Relaxed structures: ScAlO3

One point defect at a time was put into ScAlO3: O vacancy; Al vacancy; Sc vacancy. The perfect cell has 40 atoms. Its lattice was held, and the atoms relaxed.

A neutral O vacancy in ScAlO3 (R-3), 40-atom cell, relaxed in LDA (VASP):
39
Lattice="4.9978 2.8855 -4.5231 4.9978 -2.8855 4.5231 0 -5.7709 -4.5231" pbc="T T T"
Al 4.996 -2.886 -6.973
O 5.66 -4.247 -5.726
O 3.489 -2.783 -5.719
O 5.836 -1.643 -5.715
Sc 2.501 -4.338 -4.888
Sc 7.5 -4.329 -4.904
Sc 5.002 -0.002 -4.91
Sc 4.998 -2.885 -4.141
O 1.649 -5.552 -3.32
O 6.652 -5.58 -3.326
O 4.011 -4.438 -3.322
O 9.002 -4.438 -3.322
O 1.853 -2.957 -3.305
O 6.84 -2.975 -3.327
O 4.15 -1.252 -3.317
O 6.501 -0.116 -3.328
O 4.337 1.353 -3.324
Al 5.001 -5.775 -2.452
Al 2.493 -1.425 -2.453
Al 7.5 -1.448 -2.46
Al 7.498 -4.332 -2.071
Al 4.998 -0.004 -2.071
Al 2.511 -4.292 -2.04
O 5.661 -7.13 -1.205
O 3.502 -5.665 -1.196
O 5.843 -4.515 -1.199
O 8.162 -2.8 -1.206
O 1.003 -1.336 -1.195
O 5.99 -1.345 -1.206
O 3.351 -0.216 -1.195
O 8.342 -0.196 -1.207
Sc 4.97 -2.884 -0.411
Sc 5.006 -5.774 0.385
Sc 2.481 -1.436 0.407
Sc 7.491 -1.448 0.376
O 4.147 -4.128 1.179
O 6.492 -2.992 1.195
O 4.338 -1.531 1.189
Al 4.996 -2.88 2.44

A neutral Al vacancy in ScAlO3 (R-3), 40-atom cell, spin-polarized, relaxed in LDA (VASP):
{"group": "R3", "cell": {"a": 9.996, "c": 13.569}, "sites": [["Al", "3a", 0, 0, 0.1529], ["Al", "9b", 0.0023, 0.4997, 0.1526], ["Al", "9b", 0.1658, 0.8321, 0.181], ["O", "9b", 0.0083, 0.3208, 0.5764], ["O", "9b", 0.0089, 0.8243, 0.5788], ["O", "9b", 0.0127, 0.8562, 0.2445], ["O", "9b", 0.0235, 0.1755, 0.087], ["O", "9b", 0.0263, 0.6779, 0.0892], ["O", "9b", 0.1561, 0.695, 0.5793], ["O", "9b", 0.1574, 0.4787, 0.0892], ["O", "9b", 0.1761, 0.0225, 0.7457], ["Sc", "3a", 0, 0, 0.3618], ["Sc", "3a", 0, 0, 0.6573], ["Sc", "9b", 0.1648, 0.8298, 0.6979], ["Sc", "9b", 0.1649, 0.3341, 0.9718]]}

A neutral Sc vacancy in ScAlO3 (R-3), 40-atom cell, spin-polarized, relaxed in LDA (VASP):
{"group": "R3", "cell": {"a": 9.996, "c": 13.569}, "sites": [["Al", "3a", 0, 0, 0.1483], ["Al", "3a", 0, 0, 0.8398], ["Al", "9b", 0.005, 0.4997, 0.8463], ["Al", "9b", 0.0061, 0.5049, 0.1525], ["O", "9b", 0.0065, 0.803, 0.5762], ["O", "9b", 0.0084, 0.3177, 0.5797], ["O", "9b", 0.0099, 0.8554, 0.2436], ["O", "9b", 0.0157, 0.1771, 0.0878], ["O", "9b", 0.0214, 0.678, 0.0861], ["O", "9b", 0.1567, 0.4789, 0.0894], ["O", "9b", 0.165, 0.0215, 0.7627], ["O", "9b", 0.1749, 0.1514, 0.9152], ["Sc", "3a", 0, 0, 0.3596], ["Sc", "9b", 0.0048, 0.5029, 0.6394], ["Sc", "9b", 0.0243, 0.5111, 0.3591]]}
